Relaxed structures: Be2MnCo

In Be2MnCo, every Mn atom was replaced by Cr, Ni or Hf. Each began in the structure of Be2MnCo, and the atoms and the lattice relaxed within its symmetry.

Be2NiCo (Fm-3m), relaxed in PBEsol (VASP):
{"group": "Fm-3m", "cell": {"a": 5.14}, "sites": [["Be", "8c", 0.25, 0.25, 0.25], ["Co", "4b", 0, 0, 0.5], ["Ni", "4a", 0, 0, 0]]}
